Relaxed structures: CaMnSi2O6

In CaMnSi2O6, one Si atom in 8 was replaced by V or Ga. All runs used one cell of 40 atoms, in which the atoms and the lattice relaxed.

CaMnSi2O6 (C2/c), spin-polarized, not the ground state, relaxed in r2SCAN:
{"group": "C2/c", "cell": {"a": 9.944, "b": 9.107, "c": 5.281, "beta": 105.08}, "sites": [["Ca", "4e", 0, 0.1989, 0.25], ["Mn", "4e", 0, 0.4046, 0.75], ["O", "8f", 0.1203, 0.407, 0.1538], ["O", "8f", 0.1369, 0.244, 0.6713], ["O", "8f", 0.1516, 0.0192, 0.0018], ["Si", "8f", 0.2126, 0.0921, 0.7627]]}

CaMnSi2O6 (C2/c), spin-polarized, not the ground state, relaxed in PBEsol:
{"group": "C2/c", "cell": {"a": 9.938, "b": 9.061, "c": 5.282, "beta": 105.21}, "sites": [["Ca", "4e", 0, 0.1994, 0.25], ["Mn", "4e", 0, 0.404, 0.75], ["O", "8f", 0.119, 0.4068, 0.1523], ["O", "8f", 0.1366, 0.2463, 0.6694], ["O", "8f", 0.1503, 0.0196, 0.0013], ["Si", "8f", 0.2128, 0.0927, 0.7628]]}

CaMnSi2O6 (C2/c), spin-polarized, not the ground state, relaxed in r2SCAN+rVV10:
{"group": "C2/c", "cell": {"a": 9.903, "b": 9.058, "c": 5.255, "beta": 104.69}, "sites": [["Ca", "4e", 0, 0.1973, 0.25], ["Mn", "4e", 0, 0.4053, 0.75], ["O", "8f", 0.1202, 0.4068, 0.1537], ["O", "8f", 0.1373, 0.2452, 0.6699], ["O", "8f", 0.1508, 0.0213, 0.006], ["Si", "8f", 0.2125, 0.0926, 0.7641]]}

V substituting for Si in CaMnSi2O6 (C2/c), 1 in 8, spin-polarized, not the ground state, relaxed in r2SCAN:
40
Lattice="3.5884 -4.5342 5.1399 3.5747 4.5323 5.1477 -6.393 -4.5192 5.1322" pbc="T T T"
O 0.73 -0.219 2.497
Ca -0.98 -1.743 3.842
V 1.084 0.953 3.963
O 2.464 -2.313 4.239
O -2.387 -3.657 4.342
O 2.759 0.825 4.429
O -4.876 -4.339 5.145
O -0.063 0.212 5.296
O -0.257 -2.245 6.034
Si 1.129 -5.374 6.351
Mn -1.758 -3.663 6.415
Ca 3.165 -2.736 6.405
Mn 3.273 0.869 6.433
Si -4.652 -5.358 6.481
Si 0.298 -0.831 6.531
O 1.775 2.31 6.79
O -3.101 -5.35 6.921
O -3.24 -2.217 6.865
O 1.862 -0.809 6.929
O 1.364 -4.398 7.712
O -0.619 -0.261 7.819
O -0.983 -6.865 8.549
O -1.101 -3.707 8.473
O 3.961 -2.144 8.516
O 3.861 0.864 8.479
Si 0.435 -3.724 8.931
Si 5.406 0.834 8.925
Mn -2.425 -5.403 8.973
Ca -2.329 -1.772 8.968
Mn 2.47 -0.803 8.994
Si -0.366 0.836 9.074
O 1.081 -2.342 9.383
O 0.633 -4.718 10.281
O 5.624 -0.148 10.281
O 3.16 -0.861 11.049
O -1.832 -5.4 11.063
O -1.626 -2.238 11.12
Si -0.291 -5.378 11.512
Ca 1.812 -2.751 11.549
O -0.055 -4.359 12.843

V substituting for Si in CaMnSi2O6 (C2/c), 1 in 8, spin-polarized, not the ground state, relaxed in PBEsol:
40
Lattice="3.5759 -4.5047 5.1299 3.5666 4.5041 5.1357 -6.3858 -4.4946 5.1284" pbc="T T T"
O 0.714 -0.233 2.508
Ca -0.971 -1.725 3.833
V 1.076 0.95 3.962
O 2.455 -2.274 4.241
O -2.372 -3.639 4.338
O 2.759 0.805 4.437
O -4.887 -4.306 5.15
O -0.08 0.221 5.291
O -0.259 -2.253 6.009
Si 1.12 -5.345 6.335
Mn -1.76 -3.635 6.401
Ca 3.164 -2.718 6.396
Mn 3.258 0.868 6.411
Si -4.65 -5.336 6.483
Si 0.293 -0.832 6.521
O 1.772 2.276 6.787
O -3.089 -5.324 6.921
O -3.243 -2.229 6.864
O 1.864 -0.808 6.927
O 1.369 -4.358 7.693
O -0.641 -0.272 7.811
O -1.119 -3.681 8.45
O 3.839 0.864 8.441
O -0.993 -6.803 8.533
O 3.936 -2.113 8.497
Si 0.425 -3.692 8.912
Si 5.391 0.839 8.899
Mn -2.432 -5.366 8.959
Ca -2.344 -1.768 8.96
Mn 2.467 -0.807 8.974
Si -0.371 0.833 9.064
O 1.07 -2.303 9.379
O 0.638 -4.699 10.258
O 5.622 -0.155 10.252
O -1.85 -5.367 11.038
O 3.136 -0.857 11.017
O -1.631 -2.25 11.095
Si -0.3 -5.351 11.488
Ca 1.806 -2.735 11.528
O -0.045 -4.324 12.816

Ga substituting for Si in CaMnSi2O6 (C2/c), 1 in 8, spin-polarized, not the ground state, relaxed in r2SCAN:
40
Lattice="3.5215 -4.504 5.1242 3.5693 4.5255 5.1098 -6.4057 -4.5569 5.149" pbc="T T T"
O 0.698 -0.202 2.49
Ca -1.03 -1.749 3.847
Ga 1.014 0.916 3.99
O 2.407 -2.289 4.229
O -2.374 -3.799 4.323
O 2.742 0.875 4.475
O -4.895 -4.369 5.17
O -0.096 0.196 5.297
O -0.268 -2.274 6.004
Si 1.082 -5.357 6.318
Mn -1.787 -3.678 6.418
Ca 3.183 -2.719 6.396
Mn 3.237 0.885 6.384
Si -4.69 -5.385 6.515
Si 0.268 -0.859 6.517
O -3.262 -2.252 6.803
O 1.773 2.292 6.774
O -3.132 -5.37 6.939
O 1.827 -0.812 6.95
O 1.296 -4.382 7.678
O -0.672 -0.305 7.792
O -1.155 -3.698 8.448
O 3.81 0.878 8.386
O 3.853 -2.053 8.475
O -1 -6.863 8.581
Si 0.378 -3.707 8.901
Mn 2.462 -0.852 8.948
Si 5.353 0.853 8.866
Mn -2.512 -5.395 8.971
Ca -2.446 -1.819 8.975
Si -0.381 0.762 9.055
O 1.033 -2.331 9.364
O 0.575 -4.709 10.245
O 5.567 -0.146 10.211
O -1.905 -5.355 11.042
O 3.107 -0.867 10.96
O -1.651 -2.278 11.111
Si -0.357 -5.364 11.469
Ca 1.757 -2.762 11.532
O -0.107 -4.369 12.81

Ga substituting for Si in CaMnSi2O6 (C2/c), 1 in 8, spin-polarized, not the ground state, relaxed in PBEsol:
40
Lattice="3.5153 -4.4795 5.1143 3.5672 4.5015 5.0976 -6.4105 -4.5366 5.1461" pbc="T T T"
O 0.681 -0.216 2.494
Ca -1.036 -1.736 3.84
Ga 1.025 0.913 3.988
O 2.413 -2.254 4.232
O -2.376 -3.753 4.322
O 2.764 0.839 4.48
O -4.913 -4.34 5.173
O -0.111 0.2 5.284
O -0.281 -2.281 5.987
Si 1.071 -5.334 6.302
Mn -1.792 -3.653 6.401
Ca 3.179 -2.701 6.394
Mn 3.237 0.888 6.379
Si -4.696 -5.367 6.515
Si 0.263 -0.859 6.507
O -3.27 -2.268 6.81
O 1.772 2.259 6.757
O -3.128 -5.345 6.946
O 1.829 -0.816 6.94
O 1.3 -4.359 7.666
O -0.692 -0.304 7.78
O -1.177 -3.688 8.425
O 3.869 -2.03 8.45
O 3.802 0.898 8.352
O -1.033 -6.804 8.564
Si 5.349 0.862 8.842
Si 0.364 -3.688 8.886
Mn 2.453 -0.852 8.931
Mn -2.52 -5.377 8.953
Ca -2.453 -1.819 8.964
Si -0.392 0.771 9.045
O 1.011 -2.305 9.36
O 0.577 -4.703 10.226
O 5.569 -0.145 10.187
O 3.084 -0.864 10.939
O -1.926 -5.332 11.013
O -1.654 -2.29 11.083
Si -0.37 -5.349 11.451
Ca 1.751 -2.75 11.503
O -0.102 -4.342 12.787

Ga substituting for Si in CaMnSi2O6 (C2/c), 1 in 8, spin-polarized, not the ground state, relaxed in r2SCAN+rVV10:
40
Lattice="3.527 -4.4788 5.1226 3.5696 4.4977 5.1097 -6.3627 -4.5259 5.1157" pbc="T T T"
O 0.687 -0.219 2.499
Ca -1.015 -1.726 3.836
Ga 1.021 0.915 3.983
O 2.406 -2.266 4.231
O -2.347 -3.773 4.303
O 2.745 0.872 4.463
O -4.868 -4.327 5.154
O -0.088 0.207 5.294
O -0.239 -2.27 5.981
Si 1.101 -5.329 6.305
Mn -1.756 -3.66 6.399
Ca 3.185 -2.719 6.391
Mn 3.24 0.87 6.38
Si -4.65 -5.356 6.488
Si 0.288 -0.855 6.503
O -3.232 -2.247 6.783
O 1.777 2.27 6.778
O -3.095 -5.334 6.915
O 1.845 -0.809 6.936
O 1.332 -4.333 7.647
O -0.653 -0.312 7.782
O -1.12 -3.667 8.426
O 3.817 0.866 8.389
O 3.871 -2.031 8.459
O -0.958 -6.808 8.552
Mn -2.469 -5.354 8.943
Si 0.412 -3.674 8.877
Ca -2.414 -1.793 8.95
Mn 2.487 -0.838 8.934
Si 5.361 0.848 8.859
Si -0.352 0.765 9.035
O 1.061 -2.3 9.351
O 0.62 -4.694 10.206
O 5.593 -0.166 10.19
O 3.128 -0.864 10.948
O -1.86 -5.332 11.006
O -1.595 -2.277 11.074
Si -0.315 -5.338 11.433
Ca 1.779 -2.755 11.517
O -0.054 -4.326 12.762
